Crystal record: BeZn3Hg3S7 (R3m)

This crystal was modelled from BeCd3Hg3S7 (R3m; itself made from CdS by substitution) by replacing Cd by Zn.

How was it computed?
Structure relaxed by LDA in the program VASP. Relaxed separately: the machine-learned potential PET-OMat-S.

Computing times, on virtual CPUs of a shared server
Method | k-points | One run
LDA (VASP) | 7×7×7 | 2.5 min on 8 CPUs
PET-OMat-S | n/a | under 1 s on 1 CPU
One run is the wall time to compute the 14-atom cell from scratch, at fixed geometry with those k-points, plus any analysis of its bands, orbitals and charges, which differs between methods.

Spin-orbit coupling is left out of the properties listed below, though the crystal holds Hg. The formation energy's elemental references include the S8 molecule.

Where are the atoms?
Trigonal, R3m (No. 160, hexagonal axes), with a = 3.828 Å, c = 67.519 Å
Be 3a (0, 0, 0.5668)
S 3a (0, 0, 0.9623), 3a (0, 0, 0.2417), 3a (0, 0, 0.5364), 3a (0, 0, 0.8249), 3a (0, 0, 0.1136), 3a (0, 0, 0.3934), 3a (0, 0, 0.6823)
Zn 3a (0, 0, 0.8586), 3a (0, 0, 0.1472), 3a (0, 0, 0.7159)
Hg 3a (0, 0, 0.9986), 3a (0, 0, 0.2784), 3a (0, 0, 0.4299)

Be has 4 S at 2.05 to 2.28 Å; Zn has 4 S at 2.27 to 2.33 Å; Hg has 4 S at 2.45 to 2.50 Å.

What does the calculation predict?
Property | Method and value
Band gap (eV) | LDA gives 0.30
Formation energy (eV/atom) | LDA gives −0.586, PET-OMat-S gives −0.480
Volume per atom (Å³) | LDA gives 20.41, PET-OMat-S gives 22.04
Bulk modulus (GPa) | PET-OMat-S gives 59
Harmonic-mean electron mass (m_e) | LDA gives 0.077
Harmonic-mean hole mass (m_e) | LDA gives 0.21

In LDA the gap is direct; the valence edge is mainly S p; the conduction edge is mainly S s and Hg s.

What is known of its stability?
At 0 K, PET-OMat-S finds no imaginary vibration in a supercell of 56 atoms.